Hexagonal Co2AgPd from first principles

Co2AgPd was built from CoAg (P-6m2; itself made from Co by substitution) by making a 1 + 1 superlattice of Ag and Pd (0001) planes.

Method
We optimised the atoms and lattice with plane-wave PBE in VASP, keeping the symmetry. For comparison we relaxed it with the machine-learned potential PET-OMat-S and PBE+D2 (Quantum ESPRESSO).

Computing times, on virtual CPUs of a shared server
Method | k-points | One run
PBE (VASP) | 17×17×5 | not given
PBE+D2 (Quantum ESPRESSO) | 17×17×5 | 2.2 min on 4 CPUs
PET-OMat-S | n/a | under 1 s on 1 CPU
One run is the wall time to compute the 4-atom cell from scratch, at fixed geometry with those k-points, plus any analysis of its bands, orbitals and charges, which differs between methods.

The density of states is a broadened average over interpolated bands, and can be 20% or more from the value at the Fermi level itself. Bulk Co2AgPd (1 + 1 superlattice) was computed with parallel spins. At its relaxed geometry under PBE, the lower of two antiparallel starts ends about 15 meV per magnetic atom higher, and no other order was tried.

Structure
data_Co2AgPd
_symmetry_space_group_name_H-M 'P-6m2'
_symmetry_Int_Tables_number 187
_cell_length_a 2.705
_cell_length_b 2.705
_cell_length_c 8.802
_cell_angle_alpha 90
_cell_angle_beta 90
_cell_angle_gamma 120
loop_
_atom_site_label
_atom_site_fract_x
_atom_site_fract_y
_atom_site_fract_z
Co1 0 0 0.2391
Pd1 0.6667 0.3333 0
Ag1 0.6667 0.3333 0.5

Properties
Property | PBE | PET-OMat-S | PBE+D2
Formation energy (eV/atom) | 0.267 | 0.267 | 0.297
Spin moment per atom (μB) | 0.97 | n/a | 0.97
Volume per atom (Å³) | 13.95 | 13.96 | 13.42
Bulk modulus (GPa) | n/a | 143 | n/a
Density of states within 0.4 eV of E_F (states/eV per atom) | 1.13 | n/a | 1.08

It has no band gap in PBE, and the states at the Fermi level are mainly Co d.

Stability
At 0 K, PET-OMat-S finds it unstable, with imaginary vibration in a supercell of 64 atoms (down to 26i cm⁻¹). In PBE it is unstable against its elements.